Relaxed structures: Sc4GeC2Bi

One point defect at a time was put into Sc4GeC2Bi: C vacancy; Sc vacancy (site 2 of 2); Ge vacancy. The perfect cell has 32 atoms. Its lattice was held, and the atoms relaxed.

Sc4GeC2Bi (P-6m2), relaxed in r2SCAN (VASP):
{"group": "P-6m2", "cell": {"a": 3.403, "c": 14.221}, "sites": [["Bi", "1d", "1/3", "2/3", 0.5], ["C", "2i", "2/3", "1/3", 0.2422], ["Ge", "1a", 0, 0, 0], ["Sc", "2g", 0, 0, 0.3221], ["Sc", "2h", "1/3", "2/3", 0.1522]]}

Sc4GeC2Bi (P-6m2), relaxed in PBEsol (VASP):
{"group": "P-6m2", "cell": {"a": 3.353, "c": 14.233}, "sites": [["Bi", "1d", "1/3", "2/3", 0.5], ["C", "2i", "2/3", "1/3", 0.2422], ["Ge", "1a", 0, 0, 0], ["Sc", "2g", 0, 0, 0.3221], ["Sc", "2h", "1/3", "2/3", 0.1532]]}

A neutral C vacancy in Sc4GeC2Bi (P-6m2), 32-atom cell, relaxed in r2SCAN (VASP):
{"group": "P3m1", "cell": {"a": 6.805, "c": 14.221}, "sites": [["Bi", "1b", "1/3", "2/3", 0.5001], ["Bi", "3d", 0.3323, 0.1661, 0.4987], ["C", "1a", 0, 0, 0.7554], ["C", "3d", 0.0009, 0.5005, 0.2413], ["C", "3d", 0.0018, 0.5009, 0.7587], ["Ge", "1c", "2/3", "1/3", 0.9989], ["Ge", "3d", 0.1378, 0.2755, 0.0013], ["Sc", "1b", "1/3", "2/3", 0.1484], ["Sc", "1b", "1/3", "2/3", 0.8504], ["Sc", "1c", "2/3", "1/3", 0.3252], ["Sc", "1c", "2/3", "1/3", 0.6776], ["Sc", "3d", 0.1669, 0.3338, 0.6776], ["Sc", "3d", 0.1743, 0.3485, 0.3251], ["Sc", "3d", 0.3339, 0.1669, 0.8462], ["Sc", "3d", 0.3498, 0.1749, 0.1515]]}

A neutral C vacancy in Sc4GeC2Bi (P-6m2), 32-atom cell, relaxed in PBEsol (VASP):
{"group": "P3m1", "cell": {"a": 6.706, "c": 14.233}, "sites": [["Bi", "1b", "1/3", "2/3", 0.5002], ["Bi", "3d", 0.3326, 0.1663, 0.4988], ["C", "1a", 0, 0, 0.756], ["C", "3d", 0.0008, 0.5004, 0.2413], ["C", "3d", 0.0015, 0.5008, 0.7587], ["Ge", "1c", "2/3", "1/3", 0.9991], ["Ge", "3d", 0.143, 0.286, 0.0011], ["Sc", "1b", "1/3", "2/3", 0.1491], ["Sc", "1b", "1/3", "2/3", 0.8495], ["Sc", "1c", "2/3", "1/3", 0.325], ["Sc", "1c", "2/3", "1/3", 0.6778], ["Sc", "3d", 0.167, 0.334, 0.6778], ["Sc", "3d", 0.1737, 0.3473, 0.3245], ["Sc", "3d", 0.3333, 0.1666, 0.8453], ["Sc", "3d", 0.3473, 0.1736, 0.1527]]}

A neutral Sc vacancy (site 2 of 2) in Sc4GeC2Bi (P-6m2), 32-atom cell, relaxed in r2SCAN (VASP):
{"group": "P3m1", "cell": {"a": 6.805, "c": 14.221}, "sites": [["Bi", "1a", 0, 0, 0.4995], ["Bi", "3d", 0.5015, 0.003, 0.5], ["C", "1c", "2/3", "1/3", 0.2335], ["C", "1c", "2/3", "1/3", 0.7632], ["C", "3d", 0.1677, 0.3354, 0.7578], ["C", "3d", 0.1767, 0.3534, 0.2449], ["Ge", "1b", "1/3", "2/3", 0.9996], ["Ge", "3d", 0.2758, 0.1379, 0.0041], ["Sc", "1a", 0, 0, 0.844], ["Sc", "1b", "1/3", "2/3", 0.3251], ["Sc", "1b", "1/3", "2/3", 0.68], ["Sc", "3d", 0.0005, 0.5003, 0.853], ["Sc", "3d", 0.0067, 0.5034, 0.1505], ["Sc", "3d", 0.3219, 0.161, 0.3096], ["Sc", "3d", 0.3365, 0.1683, 0.6806]]}

A neutral Sc vacancy (site 2 of 2) in Sc4GeC2Bi (P-6m2), 32-atom cell, relaxed in PBEsol (VASP):
{"group": "P3m1", "cell": {"a": 6.706, "c": 14.233}, "sites": [["Bi", "1a", 0, 0, 0.4994], ["Bi", "3d", 0.5012, 0.0023, 0.4998], ["C", "1c", "2/3", "1/3", 0.2344], ["C", "1c", "2/3", "1/3", 0.7627], ["C", "3d", 0.1676, 0.3353, 0.7581], ["C", "3d", 0.1763, 0.3526, 0.2444], ["Ge", "1b", "1/3", "2/3", 0.9999], ["Ge", "3d", 0.2805, 0.1403, 0.0037], ["Sc", "1a", 0, 0, 0.8436], ["Sc", "1b", "1/3", "2/3", 0.325], ["Sc", "1b", "1/3", "2/3", 0.68], ["Sc", "3d", 0.0006, 0.5003, 0.8518], ["Sc", "3d", 0.0061, 0.5031, 0.1511], ["Sc", "3d", 0.3234, 0.1617, 0.3111], ["Sc", "3d", 0.3364, 0.1682, 0.6804]]}

A neutral Ge vacancy in Sc4GeC2Bi (P-6m2), 32-atom cell, relaxed in r2SCAN (VASP):
{"group": "P-6m2", "cell": {"a": 6.805, "c": 14.221}, "sites": [["Bi", "1f", "2/3", "1/3", 0.5], ["Bi", "3k", 0.1665, 0.3331, 0.5], ["C", "2h", "1/3", "2/3", 0.243], ["C", "6n", 0.3328, 0.1664, 0.2378], ["Ge", "3j", 0.0428, 0.5214, 0], ["Sc", "2g", 0, 0, 0.3193], ["Sc", "2i", "2/3", "1/3", 0.1432], ["Sc", "6n", 0.1708, 0.3415, 0.153], ["Sc", "6n", 0.5018, 0.0036, 0.3205]]}

A neutral Ge vacancy in Sc4GeC2Bi (P-6m2), 32-atom cell, relaxed in PBEsol (VASP):
{"group": "P-6m2", "cell": {"a": 6.706, "c": 14.233}, "sites": [["Bi", "1f", "2/3", "1/3", 0.5], ["Bi", "3k", 0.1666, 0.3332, 0.5], ["C", "2h", "1/3", "2/3", 0.2431], ["C", "6n", 0.3334, 0.1667, 0.2381], ["Ge", "3j", 0.0476, 0.5238, 0], ["Sc", "2g", 0, 0, 0.3197], ["Sc", "2i", "2/3", "1/3", 0.1457], ["Sc", "6n", 0.1703, 0.3407, 0.1545], ["Sc", "6n", 0.5017, 0.0033, 0.3208]]}
